Tl3SbS4 (I-43m)

The starting structure is that of Tl3NbSe4 (I-43m), with Se replaced by S and Nb replaced by Sb.

Method
PBE: plane-wave DFT (VASP), gave the structure
G0W0@PBE: many-body GW (VASP), at the PBE geometry
PET-MAD-S 1.6: machine-learned potential, relaxed for itself
rSCAN: meta-GGA DFT (GPAW), at the PBE geometry

Computing times, on virtual CPUs of a shared server
Method | k-points | One run
PBE (VASP) | 5×5×5 | not given
rSCAN (GPAW) | 5×5×5 | 4.9 min on 2 CPUs
HSE06@PBE (GPAW) | 3×3×3 | 93 s on 2 CPUs
G0W0@PBE (VASP) | 2×2×2 | not given
PET-MAD-S 1.6 | n/a | under 1 s on 1 CPU
One run is the wall time to compute the 8-atom cell from scratch, at fixed geometry with those k-points, plus any analysis of its bands, orbitals and charges, which differs between methods.

A machine-learned potential finds that this structure, once disturbed, distorts and gains at least 9 meV per atom. The G0W0@PBE k-mesh misses a band edge, which was reached by a step of 0.29 eV along the PBE bands. Spin-orbit coupling is left out of the properties listed below, though the crystal holds Tl. The formation energy's elemental references include the S8 molecule.

Structure
The crystal is cubic (I-43m). Its primitive cell in POSCAR format:
Tl3SbS4
1.0
-3.9435 3.9435 3.9435
3.9435 -3.9435 3.9435
3.9435 3.9435 -3.9435
S Sb Tl
4 1 3
Direct
0.6518 0.6518 0.6518
0.3482 0 0
0 0.3482 0
0 0 0.3482
0 0 0
0.5 0.5 0
0.5 0 0.5
0 0.5 0.5

Stability
At 0 K, PET-MAD-S 1.6 finds almost no stiffness against one strain.

Properties
Property | Method and value
Band gap (eV) | PBE gives 1.44, G0W0@PBE gives 2.29, rSCAN gives 1.67
Formation energy (eV/atom) | PBE gives −0.276, PET-MAD-S 1.6 gives −0.416
Volume per atom (Å³) | PBE gives 30.66, PET-MAD-S 1.6 gives 29.13
Harmonic-mean hole mass (m_e) | PBE gives 0.71

In PBE the gap is indirect; the valence edge is mainly S p and Tl s; the conduction edge is mainly S p and Sb s.